Relaxed structures: TlInTe2

In TlInTe2, a fraction x of the In atoms was replaced by Ga. Every composition used one cell of 8 atoms with 2 of these sites, and the atoms and the lattice relaxed.

TlInTe2 (I4/mcm), relaxed in r2SCAN (GPAW):
{"group": "I4/mcm", "cell": {"a": 8.63, "c": 7.259}, "sites": [["In", "4b", 0, 0.5, 0.25], ["Te", "8h", 0.1775, 0.3225, 0.5], ["Tl", "4a", 0, 0, 0.25]]}

TlGaTe2 (I4/mcm), relaxed in PBE (VASP):
{"group": "I4/mcm", "cell": {"a": 8.642, "c": 6.93}, "sites": [["Ga", "4b", 0, 0.5, 0.25], ["Te", "8h", 0.168, 0.332, 0], ["Tl", "4a", 0, 0, 0.25]]}
